Relaxed structures: Gd3NbO7

In Gd3NbO7, every Nb atom was replaced by As or Sb. Each began in the structure of Gd3NbO7, and the atoms and the lattice relaxed within its symmetry.

Gd3NbO7 (C2221), spin-polarized, relaxed in PBEsol (VASP):
{"group": "C222_1", "cell": {"a": 7.548, "b": 10.551, "c": 7.478}, "sites": [["Gd", "4a", 0.0344, 0, 0.5], ["Gd", "8c", 0.2321, 0.2692, 0.2601], ["Nb", "4a", 0.0019, 0.5, 0.5], ["O", "4b", 0, 0.1288, 0.75], ["O", "4b", 0, 0.1383, 0.25], ["O", "4b", 0, 0.4334, 0.25], ["O", "8c", 0.1768, 0.3725, 0.5452], ["O", "8c", 0.2052, 0.3776, 0.9776]]}

Gd3AsO7 (C2221), spin-polarized, relaxed in PBEsol (VASP):
{"group": "C222_1", "cell": {"a": 7.342, "b": 10.398, "c": 7.36}, "sites": [["As", "4a", 0.0002, 0.5, 0.5], ["Gd", "4a", 0.0121, 0, 0.5], ["Gd", "8c", 0.2331, 0.2686, 0.2521], ["O", "4b", 0, 0.1295, 0.75], ["O", "4b", 0, 0.1347, 0.25], ["O", "4b", 0, 0.4421, 0.25], ["O", "8c", 0.1795, 0.3788, 0.5306], ["O", "8c", 0.1867, 0.3808, 0.9728]]}

Gd3SbO7 (Cmcm), spin-polarized, relaxed in PBEsol (VASP):
{"group": "Cmcm", "cell": {"a": 7.466, "b": 10.598, "c": 7.536}, "sites": [["Gd", "4a", 0, 0, 0], ["Gd", "8g", 0.2343, 0.266, 0.25], ["O", "4c", 0, 0.1293, 0.75], ["O", "4c", 0, 0.1359, 0.25], ["O", "4c", 0, 0.432, 0.25], ["O", "16h", 0.1965, 0.3759, 0.5296], ["Sb", "4b", 0, 0.5, 0]]}

Gd3AsO7 (C2221), held on the lattice of Gd3NbO7, spin-polarized, relaxed in PBEsol (VASP):
{"group": "C222_1", "cell": {"a": 7.548, "b": 10.551, "c": 7.478}, "sites": [["As", "4a", 0.0002, 0.5, 0.5], ["Gd", "4a", 0.0317, 0, 0.5], ["Gd", "8c", 0.2334, 0.2684, 0.2554], ["O", "4b", 0, 0.1285, 0.75], ["O", "4b", 0, 0.1374, 0.25], ["O", "4b", 0, 0.442, 0.25], ["O", "8c", 0.1689, 0.3764, 0.5318], ["O", "8c", 0.1896, 0.3818, 0.9766]]}
